Relaxed structures: NiFe

Biaxial strain was applied to NiFe in the (001) plane. Positive strain is tensile. The atoms and the rest of the lattice relaxed, so that the only stress is the imposed one.

NiFe (P4/mmm), -1.5% biaxial strain in the (001) plane, spin-polarized, relaxed in PBEsol (VASP):
{"group": "P4/mmm", "cell": {"a": 2.429, "c": 3.584}, "sites": [["Fe", "1a", 0, 0, 0], ["Ni", "1d", 0.5, 0.5, 0.5]]}

NiFe (P4/mmm), -3% biaxial strain in the (001) plane, spin-polarized, relaxed in PBEsol (VASP):
{"group": "P4/mmm", "cell": {"a": 2.392, "c": 3.636}, "sites": [["Fe", "1a", 0, 0, 0], ["Ni", "1d", 0.5, 0.5, 0.5]]}

NiFe (P4/mmm), -4.5% biaxial strain in the (001) plane, spin-polarized, relaxed in PBEsol (VASP):
{"group": "P4/mmm", "cell": {"a": 2.355, "c": 3.688}, "sites": [["Fe", "1a", 0, 0, 0], ["Ni", "1d", 0.5, 0.5, 0.5]]}

NiFe (P4/mmm), -4.5% biaxial strain in the (001) plane, other dimensions held, spin-polarized, relaxed in PBEsol (VASP):
{"group": "P4/mmm", "cell": {"a": 2.355, "c": 3.534}, "sites": [["Fe", "1a", 0, 0, 0], ["Ni", "1d", 0.5, 0.5, 0.5]]}
